Relaxed structures from a DFT study of interstitial Mo in Cu2O (Pn-3m)

They can include metastable forms and reference structures, such as a clean host or a free molecule. Learned potentials proposed many of the starting structures, and made any amorphous part.

A periodic cell (36 Cu, 1 Mo and 18 O atoms, charge +4), relaxed in DD-RSH-CAM:
55
Lattice="0 -4.2466 -8.4931 -8.4931 0 4.2466 -4.2466 8.4931 0" pbc="T T T"
O -3.192 0.974 -7.437
Cu -4.333 2.1 -6.557
Cu -4.246 -2.039 -6.535
Cu -2.113 -0.111 -6.358
Cu -6.374 4.297 -6.447
O -5.325 -0.851 -5.646
O -5.359 3.144 -5.467
O -9.654 3.084 -5.357
O -1.189 -1.253 -5.215
Cu -4.149 0.337 -4.762
Cu -6.231 -1.793 -4.377
Cu -8.403 -0.054 -4.278
Cu -10.679 2.052 -4.252
Cu -6.37 2.087 -4.345
Cu -4.387 4.117 -4.264
Cu -8.593 4.077 -4.24
Cu -8.152 -4.036 -4.143
Cu -2.395 -2.209 -4.115
O -7.332 0.988 -3.233
O -3.133 1.036 -3.183
O -6.846 -2.887 -3.002
O -3.463 5.026 -2.982
O -7.9 5.261 -2.968
Cu -4.054 -0.556 -2.632
Cu -8.415 2.013 -2.169
Cu -10.962 3.594 -2.165
Cu -1.845 0.186 -2.063
Cu -4.259 2.095 -2.143
Cu -6.545 4.232 -2.089
Mo -9.448 5.87 -2.061
Cu -8.421 -2.168 -2.017
Cu -4.339 6.305 -1.987
Cu -6.455 0.002 -1.91
O -9.444 3.088 -1.086
O -5.373 3.146 -1.135
O -5.085 7.623 -0.938
O -5.55 -1.332 -0.786
Cu -6.372 2.032 -0.086
Cu -4.275 4.191 -0.062
Cu -8.534 4.288 -0.129
Cu -6.354 6.575 -0.125
Cu -8.56 -0.148 -0.004
Cu -4.303 -0.062 0.048
Cu -10.483 2.046 0.019
Cu -2.002 2.105 -0.001
Cu -10.877 6.14 0.308
O -7.551 5.492 0.768
O -7.422 0.956 0.96
O -3.168 1.093 0.988
Cu -6.472 4.392 1.802
Cu -8.579 6.375 2.01
Cu -6.416 -0.071 2.079
Cu -8.377 2.068 2.07
Cu -10.677 4.082 2.212
O -9.418 3.119 3.154

A periodic cell (36 Cu, 1 Mo and 18 O atoms, charge +3, net moment 1 μB), relaxed in DD-RSH-CAM:
55
Lattice="0 -4.2466 -8.4931 -8.4931 0 4.2466 -4.2466 8.4931 0" pbc="T T T"
O -3.165 0.947 -7.476
Cu -4.261 -2.083 -6.572
Cu -4.298 2.108 -6.604
Cu -2.105 -0.124 -6.383
Cu -6.389 4.27 -6.449
O -5.335 -0.885 -5.719
O -5.349 3.122 -5.485
O -9.604 3.112 -5.314
O -1.179 -1.242 -5.233
Cu -4.147 0.334 -4.846
Cu -6.274 -1.862 -4.469
Cu -6.356 2.063 -4.344
Cu -4.383 4.08 -4.268
Cu -8.415 -0.041 -4.248
Cu -10.622 2.057 -4.231
Cu -8.552 4.156 -4.237
Cu -8.112 -4.064 -4.11
Cu -2.4 -2.166 -4.147
O -7.299 0.964 -3.189
O -3.164 1.053 -3.184
O -6.915 -2.898 -3.015
O -7.802 5.312 -3.006
O -3.537 5.008 -2.943
Cu -4.085 -0.548 -2.697
Cu -4.288 2.105 -2.153
Cu -1.858 0.213 -2.061
Cu -8.399 1.98 -2.13
Cu -10.888 3.624 -2.131
Cu -6.553 4.251 -2.081
Mo -9.443 5.891 -2.092
Cu -8.411 -2.166 -2.028
Cu -4.352 6.341 -1.973
Cu -6.423 -0.007 -1.886
O -5.41 3.13 -1.132
O -9.412 3.021 -1.027
O -5.087 7.657 -0.924
O -5.666 -1.287 -0.727
Cu -6.389 1.981 -0.106
Cu -4.27 4.171 -0.085
Cu -8.502 4.262 -0.059
Cu -6.348 6.613 -0.098
Cu -8.581 -0.14 0.02
Cu -4.304 -0.104 0.004
Cu -10.488 2.013 0.039
Cu -2.018 2.106 -0.017
Cu -10.972 6.14 0.331
O -7.521 5.527 0.805
O -7.436 0.959 0.995
O -3.171 1.061 0.964
Cu -6.444 4.412 1.787
Cu -8.541 6.407 2.044
Cu -6.389 -0.048 2.122
Cu -8.405 2.091 2.077
Cu -10.701 4.09 2.204
O -9.434 3.153 3.16

A periodic cell (36 Cu, 1 Mo and 18 O atoms, charge +2, net moment 4 μB), relaxed in DD-RSH-CAM:
55
Lattice="0 -4.2466 -8.4931 -8.4931 0 4.2466 -4.2466 8.4931 0" pbc="T T T"
O -3.221 1.089 -7.431
Cu -6.157 3.813 -7.398
Cu -4.306 2.144 -6.405
Cu -2.188 0.054 -6.323
Cu -4.261 -2.18 -6.226
O -9.509 3.121 -5.351
O -5.365 3.206 -5.366
Cu -6.65 4.744 -5.359
O -5.342 -1.06 -5.233
O -1.15 -0.979 -5.217
Cu -10.62 2.091 -4.283
Cu -4.267 4.198 -4.263
Cu -6.41 -2.125 -4.17
Cu -8.537 0.029 -4.206
Cu -4.303 0.019 -4.169
Cu -2.202 2.09 -4.178
Cu -6.476 2.241 -4.25
Cu -2.219 -1.851 -3.989
Mo -8.788 4.319 -3.968
O -7.508 1.152 -3.184
O -7.565 -3.122 -3.12
O -3.231 1.037 -3.083
O -7.49 5.447 -2.969
Cu -2.122 -0.012 -2.067
Cu -6.507 0.096 -2.064
Cu -4.29 2.111 -2.069
Cu -8.605 2.187 -2.127
Cu -6.411 4.229 -2.06
Cu -10.74 4.272 -2.086
Cu -4.224 6.307 -2.137
Cu -8.634 -2.08 -2.044
Cu -4.387 -2.025 -1.978
O -5.275 7.368 -1.073
O -5.476 -0.963 -0.975
O -9.704 3.18 -1.024
O -5.338 3.161 -1.017
Cu -6.317 6.109 -0.173
Cu -8.564 4.188 0.01
Cu -4.252 4.226 0.016
Cu -8.534 0.054 0.064
Cu -4.381 0.08 0.073
Cu -6.41 2.13 0.055
Cu -2.187 2.172 0.064
Cu -10.714 6.396 0.057
O -7.417 5.223 1.001
O -7.458 1.083 1.134
O -3.224 1.073 1.117
O -11.69 5.22 1.059
Cu -6.366 -0.015 2.13
Cu -6.366 4.199 2.116
Cu -8.454 6.302 2.068
Cu -8.515 2.125 2.197
Cu -10.629 4.217 2.173
O -9.568 3.178 3.248
Cu -8.362 -0.017 4.136

A periodic cell (36 Cu, 1 Mo and 18 O atoms, charge +1, net moment 1 μB), relaxed in DD-RSH-CAM:
55
Lattice="0 -4.2466 -8.4931 -8.4931 0 4.2466 -4.2466 8.4931 0" pbc="T T T"
Cu -0.177 -4.134 -8.392
O -3.342 0.779 -7.256
Cu -2.111 -0.19 -6.355
Cu -6.436 0.177 -6.362
Cu -4.267 2.064 -6.353
Cu -6.334 4.349 -6.419
Cu -4.582 -2.798 -6.034
Cu -8.25 2.682 -5.949
O -0.913 -1.213 -5.46
O -5.261 -0.947 -5.519
O -5.256 3.257 -5.388
Cu -4.206 0.021 -4.37
Cu -10.953 1.603 -4.369
Mo -10.245 4.085 -4.401
Cu -6.321 -1.783 -4.271
Cu -6.3 2.201 -4.269
Cu -4.181 4.225 -4.283
Cu -1.93 -2.016 -4.173
Cu -8.397 0.058 -4.205
Cu -7.764 4.373 -4.18
O -7.067 -3.252 -3.258
O -3.106 1.003 -3.262
O -7.356 1.149 -3.183
O -7.161 5.653 -2.88
Cu -8.732 2.533 -2.752
Cu -8.29 -2.24 -2.24
Cu -4.189 2.037 -2.216
Cu -6.376 0.043 -2.12
Cu -2.109 -0.021 -2.099
Cu -4.356 6.282 -2.1
Cu -4.209 -1.965 -1.95
Cu -6.248 4.346 -1.998
Cu -10.478 4.302 -1.791
O -5.268 3.06 -1.16
O -5.426 -1.019 -0.959
O -5.341 7.399 -0.994
O -9.338 3.158 -0.922
Cu -8.569 0.065 -0.211
Cu -6.44 2.145 -0.134
Cu -4.284 0.06 0.035
Cu -10.496 2.11 0.021
Cu -2.071 2.134 0.01
Cu -10.684 6.305 0.017
Cu -4.349 4.016 0.09
Cu -6.475 6.476 0.134
Cu -8.48 4.37 0.174
O -7.627 1.21 0.862
O -3.188 1.144 1.042
O -11.702 5.242 1.107
O -7.598 5.565 1.272
Cu -6.753 -0.175 1.649
Cu -8.508 2.213 2.105
Cu -10.615 4.161 2.133
O -10.289 7.019 2.818
O -9.484 3.237 3.264

A periodic cell (36 Cu, 1 Mo and 18 O atoms), relaxed in DD-RSH-CAM:
55
Lattice="0 -4.2466 -8.4931 -8.4931 0 4.2466 -4.2466 8.4931 0" pbc="T T T"
Cu -0.162 -4.148 -8.412
O -3.434 0.698 -7.205
Cu -6.363 4.408 -6.451
Cu -4.305 2.059 -6.359
Cu -2.151 -0.234 -6.342
Cu -6.433 0.193 -6.334
Cu -4.641 -2.841 -6.046
Cu -8.276 2.743 -5.946
O -0.898 -1.236 -5.494
O -5.276 -0.934 -5.475
O -5.273 3.316 -5.442
Mo -10.258 4.01 -4.461
Cu -4.192 0.029 -4.365
Cu -6.319 -1.84 -4.265
Cu -6.288 2.258 -4.278
Cu -4.2 4.232 -4.301
Cu -1.897 -2.007 -4.173
Cu -8.368 0.09 -4.167
Cu -10.856 1.534 -4.219
Cu -7.854 4.458 -4.123
O -7.08 -3.325 -3.297
O -3.068 1.016 -3.292
O -7.316 1.192 -3.162
O -7.112 5.686 -2.858
Cu -8.771 2.538 -2.814
Cu -8.247 -2.264 -2.255
Cu -4.172 2.026 -2.246
Cu -6.379 0.039 -2.116
Cu -2.093 -0.024 -2.123
Cu -4.318 6.277 -2.065
Cu -6.229 4.343 -2.005
Cu -4.195 -1.963 -1.939
Cu -10.451 4.282 -1.816
O -5.277 3.024 -1.191
O -5.453 -1.054 -0.961
O -5.345 7.408 -0.99
O -9.279 3.212 -0.881
Cu -8.574 0.041 -0.235
Cu -6.48 2.14 -0.165
Cu -4.323 0.057 0.019
Cu -10.446 2.135 0.012
Cu -2.075 2.155 0.011
Cu -10.695 6.269 0.039
Cu -4.372 3.985 0.063
Cu -6.47 6.471 0.138
Cu -8.446 4.416 0.221
O -7.694 1.231 0.819
O -3.235 1.178 1.001
O -11.708 5.191 1.124
O -7.585 5.614 1.325
Cu -6.677 -0.121 1.586
Cu -8.509 2.223 2.114
Cu -10.589 4.163 2.175
O -10.336 6.958 2.809
O -9.444 3.248 3.309

A periodic cell (36 Cu, 1 Mo and 18 O atoms, charge +1, net moment 3 μB), relaxed in DD-RSH-CAM:
55
Lattice="0 -4.2466 -8.4931 -8.4931 0 4.2466 -4.2466 8.4931 0" pbc="T T T"
O -3.172 0.869 -7.513
Cu -6.107 4.157 -6.802
Cu -4.14 1.987 -6.465
Cu -2.143 -0.101 -6.36
Cu -4.26 -2.198 -6.308
O -5.063 3.135 -5.428
O -5.35 -1.057 -5.345
O -9.737 3.233 -5.317
O -1.125 -1.117 -5.234
Cu -6.614 3.877 -4.542
Cu -6.094 1.614 -4.42
Cu -4.236 -0.053 -4.27
Cu -10.689 2.053 -4.277
Cu -4.072 4.184 -4.281
Cu -6.473 -2.032 -4.243
Cu -8.523 0.028 -4.235
Cu -2.14 2.102 -4.233
Cu -2.258 -2.033 -4.12
Mo -8.882 4.454 -4.075
O -7.508 -3.144 -3.175
O -3.23 1.041 -3.191
O -7.51 1.124 -3.197
O -7.609 5.551 -2.942
Cu -4.333 2.109 -2.189
Cu -8.554 2.27 -2.207
Cu -8.577 -2.136 -2.087
Cu -2.175 0.014 -2.101
Cu -6.538 0.077 -2.074
Cu -10.705 4.295 -2.057
Cu -4.309 6.358 -2.088
Cu -6.531 4.359 -2.024
Cu -4.472 -1.946 -1.941
O -5.415 3.18 -1.172
O -5.355 7.437 -1.055
O -9.606 3.228 -1.023
O -5.537 -0.907 -0.905
Cu -6.472 2.189 -0.054
Cu -4.323 4.163 -0.077
Cu -8.593 0.027 0.017
Cu -4.333 0.082 0.047
Cu -2.157 2.14 -0.036
Cu -6.415 6.37 0.006
Cu -8.564 4.307 0.065
Cu -10.735 6.427 0.122
O -7.528 1.143 1.008
O -3.193 1.091 1.038
O -11.722 5.298 1.147
O -7.484 5.376 1.111
Cu -6.499 0.087 2.1
Cu -8.543 2.176 2.105
Cu -6.394 4.249 2.062
Cu -10.624 4.259 2.162
Cu -8.203 6.619 2.36
O -9.559 3.209 3.201
Cu -8.501 0.026 4.193

A periodic cell (36 Cu, 1 Mo and 18 O atoms, charge +2, net moment 2 μB), relaxed in DD-RSH-CAM:
55
Lattice="0 -4.2466 -8.4931 -8.4931 0 4.2466 -4.2466 8.4931 0" pbc="T T T"
O -3.096 0.895 -7.531
Cu -6.083 4.133 -6.823
Cu -4.107 1.986 -6.482
Cu -4.232 -2.211 -6.281
Cu -2.123 -0.114 -6.338
O -5.052 3.105 -5.43
O -9.726 3.201 -5.39
O -5.32 -1.07 -5.323
O -1.149 -1.159 -5.191
Cu -6.604 3.85 -4.554
Cu -6.084 1.593 -4.41
Cu -10.597 1.994 -4.359
Cu -4.068 4.171 -4.288
Cu -6.465 -2.051 -4.249
Cu -8.525 0.032 -4.219
Cu -4.223 -0.039 -4.25
Cu -2.142 2.128 -4.215
Cu -2.319 -2.069 -4.109
Mo -8.901 4.39 -4.098
O -7.528 -3.133 -3.183
O -7.515 1.117 -3.18
O -3.245 1.083 -3.172
O -7.701 5.51 -2.964
Cu -4.347 2.143 -2.164
Cu -8.565 2.276 -2.219
Cu -8.59 -2.147 -2.066
Cu -2.195 0.031 -2.1
Cu -10.722 4.275 -2.094
Cu -4.324 6.373 -2.098
Cu -6.529 0.097 -2.048
Cu -6.583 4.358 -2.027
Cu -4.503 -1.949 -1.922
O -5.432 3.218 -1.158
O -5.368 7.447 -1.068
O -9.615 3.237 -1.03
O -5.527 -0.875 -0.874
Cu -6.49 2.202 -0.056
Cu -4.304 4.184 -0.071
Cu -8.62 0.008 0.042
Cu -2.148 2.151 -0.031
Cu -6.41 6.359 -0.007
Cu -4.314 0.102 0.07
Cu -8.567 4.302 0.059
Cu -10.745 6.448 0.12
O -7.557 1.155 1.003
O -3.166 1.101 1.058
O -11.729 5.306 1.147
O -7.451 5.331 1.096
Cu -6.512 0.1 2.086
Cu -8.565 2.201 2.099
Cu -6.364 4.224 2.07
Cu -10.641 4.333 2.212
Cu -8.121 6.627 2.32
O -9.576 3.254 3.196
Cu -8.504 0.04 4.171

A periodic cell (36 Cu and 18 O atoms), relaxed in HSE06:
54
Lattice="0 -4.2466 -8.4931 -8.4931 0 4.2466 -4.2466 8.4931 0" pbc="T T T"
O -3.15 1.033 -7.486
Cu -4.231 -2.15 -6.372
Cu -2.105 -0.021 -6.402
Cu -4.205 2.092 -6.417
Cu -6.338 4.226 -6.384
O -5.301 -1.087 -5.321
O -1.053 -1.072 -5.321
O -9.511 3.187 -5.328
O -5.26 3.156 -5.348
Cu -6.369 -2.137 -4.254
Cu -8.483 -0.003 -4.265
Cu -4.243 -0.01 -4.268
Cu -10.573 2.108 -4.284
Cu -6.338 2.119 -4.278
Cu -4.224 4.228 -4.27
Cu -8.466 4.256 -4.253
Cu -2.119 -2.117 -4.249
O -7.429 -3.199 -3.191
O -7.42 1.076 -3.216
O -3.183 1.063 -3.211
O -7.429 5.33 -3.176
Cu -2.12 0.001 -2.151
Cu -8.479 2.134 -2.15
Cu -8.486 -2.135 -2.133
Cu -4.256 -2.108 -2.126
Cu -6.373 0.009 -2.145
Cu -4.252 2.115 -2.149
Cu -10.608 4.24 -2.128
Cu -6.374 4.247 -2.132
Cu -4.24 6.362 -2.144
O -5.323 -1.053 -1.072
O -9.538 3.183 -1.075
O -5.32 3.166 -1.084
O -5.301 7.432 -1.093
Cu -8.486 -0.013 -0.007
Cu -4.242 -0.007 -0.009
Cu -10.612 2.128 -0.02
Cu -6.374 2.106 -0.013
Cu -2.115 2.107 -0.007
Cu -8.469 4.243 -0.015
Cu -4.237 4.224 -0.038
Cu -10.616 6.362 -0.01
Cu -6.35 6.367 -0.021
O -7.402 5.301 1.048
O -7.424 1.044 1.06
O -3.166 1.039 1.06
O -11.671 5.293 1.052
Cu -6.343 -0.009 2.109
Cu -8.485 2.108 2.119
Cu -10.608 4.232 2.113
Cu -6.349 4.231 2.11
Cu -8.456 6.368 2.108
O -9.548 3.17 3.176
Cu -12.737 8.484 4.23

A periodic cell (36 Cu and 18 O atoms), relaxed in DD-RSH-CAM:
54
Lattice="0 -4.2466 -8.4931 -8.4931 0 4.2466 -4.2466 8.4931 0" pbc="T T T"
O -3.165 1.04 -7.473
Cu -4.237 -2.129 -6.406
Cu -2.106 -0.02 -6.41
Cu -4.226 2.103 -6.412
Cu -6.345 4.213 -6.427
O -5.292 3.164 -5.353
O -5.294 -1.062 -5.344
O -1.051 -1.077 -5.339
O -9.552 3.177 -5.349
Cu -6.356 -2.125 -4.283
Cu -2.117 -2.135 -4.28
Cu -8.485 -0.006 -4.286
Cu -4.237 -0.002 -4.272
Cu -10.604 2.108 -4.286
Cu -6.353 2.107 -4.287
Cu -8.491 4.24 -4.286
Cu -4.245 4.233 -4.283
O -7.413 -3.189 -3.219
O -7.415 1.051 -3.224
O -3.179 1.058 -3.201
O -7.431 5.302 -3.22
Cu -8.48 -2.135 -2.155
Cu -6.363 -0.012 -2.155
Cu -8.483 2.104 -2.164
Cu -10.608 4.229 -2.163
Cu -6.374 4.233 -2.163
Cu -4.245 -2.135 -2.15
Cu -2.121 -0.004 -2.136
Cu -4.249 2.117 -2.15
Cu -4.257 6.365 -2.143
O -5.313 -1.079 -1.09
O -9.552 3.16 -1.104
O -5.316 3.174 -1.094
O -5.313 7.425 -1.071
Cu -8.491 -0.01 -0.027
Cu -4.249 -0.015 -0.031
Cu -10.613 2.109 -0.03
Cu -6.377 2.115 -0.032
Cu -2.119 2.123 -0.038
Cu -8.496 4.226 -0.04
Cu -4.24 4.231 -0.039
Cu -10.627 6.359 -0.028
Cu -6.373 6.36 -0.015
O -7.435 1.057 1.035
O -3.182 1.057 1.015
O -11.695 5.305 1.034
O -7.437 5.289 1.028
Cu -6.367 -0.006 2.086
Cu -8.497 2.121 2.09
Cu -10.626 4.246 2.089
Cu -6.364 4.238 2.087
Cu -8.495 6.355 2.087
O -9.556 3.187 3.144
Cu -8.487 -0.003 4.224

A periodic cell (36 Cu, 1 Mo and 18 O atoms, charge +2, net moment 4 μB), relaxed in DD-RSH-CAM:
55
Lattice="0 -4.2466 -8.4931 -8.4931 0 4.2466 -4.2466 8.4931 0" pbc="T T T"
O -3.197 1.012 -7.515
Cu -6.325 4.129 -6.61
Cu -4.216 2.079 -6.461
Cu -2.157 0.017 -6.401
Cu -4.289 -2.184 -6.268
O -9.542 3.144 -5.373
O -5.23 3.145 -5.386
O -5.386 -1.07 -5.271
O -1.124 -0.978 -5.285
Cu -6.332 1.943 -4.399
Cu -10.623 2.071 -4.317
Cu -2.139 2.088 -4.261
Cu -3.922 4.078 -4.34
Cu -6.48 -2.114 -4.204
Cu -8.564 -0.014 -4.24
Cu -4.317 0.03 -4.249
Cu -6.246 4.358 -4.221
Cu -2.296 -1.775 -4.109
Mo -8.845 4.444 -4.11
O -7.509 1.1 -3.252
O -3.256 1.093 -3.189
O -7.578 -3.166 -3.141
O -7.478 5.448 -3.026
Cu -8.548 2.22 -2.226
Cu -4.29 6.339 -2.157
Cu -8.618 -2.1 -2.077
Cu -2.186 0.037 -2.132
Cu -6.519 0.075 -2.106
Cu -4.328 2.125 -2.13
Cu -10.684 4.268 -2.142
Cu -4.383 -2.017 -2.033
Cu -6.531 4.32 -1.829
O -9.618 3.198 -1.079
O -5.352 7.426 -1.131
O -5.473 -0.966 -1.024
O -5.38 3.135 -1.029
Cu -6.38 6.361 -0.05
Cu -8.544 0.046 0.026
Cu -0.064 -0.007 -0.036
Cu -4.37 0.062 0.019
Cu -6.437 2.105 0.04
Cu -2.21 2.131 0.024
Cu -8.539 4.229 0.006
Cu -4.283 4.193 -0.027
Cu -10.703 6.429 0.052
O -7.425 5.296 1.012
O -7.494 1.074 1.11
O -3.256 1.058 1.079
O -11.671 5.284 1.091
Cu -6.417 -0.022 2.116
Cu -6.387 4.216 2.079
Cu -8.471 6.35 2.066
Cu -8.548 2.118 2.158
Cu -10.633 4.239 2.177
O -9.599 3.148 3.217

A periodic cell (36 Cu, 1 Mo and 18 O atoms, charge +2, net moment 4 μB), relaxed in DD-RSH-CAM:
55
Lattice="0 -4.2466 -8.4931 -8.4931 0 4.2466 -4.2466 8.4931 0" pbc="T T T"
O -3.224 1.103 -7.422
Cu -2.161 0.044 -6.371
Cu -4.296 2.123 -6.352
Cu -4.258 -2.138 -6.339
Cu -6.444 4.24 -6.249
O -5.362 -1.03 -5.352
O -1.101 -0.992 -5.301
O -5.354 3.136 -5.263
O -9.547 3.184 -5.335
Cu -6.172 1.109 -4.717
Cu -6.441 -2.08 -4.262
Cu -4.133 -0.088 -4.287
Cu -10.649 2.142 -4.257
Cu -2.134 -2.02 -4.191
Cu -8.603 0.011 -4.23
Cu -2.178 2.12 -4.243
Cu -4.261 4.232 -4.246
Mo -8.747 4.524 -4.142
Cu -6.63 3.122 -3.724
O -7.516 -3.111 -3.175
O -7.515 1.105 -3.228
O -3.243 1.067 -3.166
O -7.449 5.516 -3.013
Cu -8.555 2.235 -2.219
Cu -10.671 4.297 -2.157
Cu -8.57 -2.075 -2.109
Cu -2.135 0.034 -2.128
Cu -6.509 0.094 -2.068
Cu -4.318 2.143 -2.143
Cu -4.255 6.382 -2.117
Cu -4.352 -1.963 -2.033
Cu -6.41 4.49 -1.839
O -9.649 3.199 -1.089
O -5.314 7.461 -1.083
O -5.446 -0.943 -0.993
O -5.335 3.211 -1.036
Cu -0.042 0.035 -0.007
Cu -8.531 0.051 0.021
Cu -6.399 2.127 -0.004
Cu -2.172 2.133 0.024
Cu -8.588 4.264 -0.032
Cu -4.238 4.255 0.004
Cu -6.38 6.413 -0.019
Cu -4.317 0.061 0.053
Cu -10.703 6.433 0.053
O -7.474 5.324 0.977
O -3.183 1.048 1.111
O -7.462 1.098 1.083
O -11.716 5.296 1.076
Cu -6.39 4.084 1.831
Cu -6.404 0.002 2.121
Cu -8.535 2.14 2.13
Cu -10.665 4.243 2.146
Cu -8.481 6.366 2.098
O -9.605 3.171 3.187
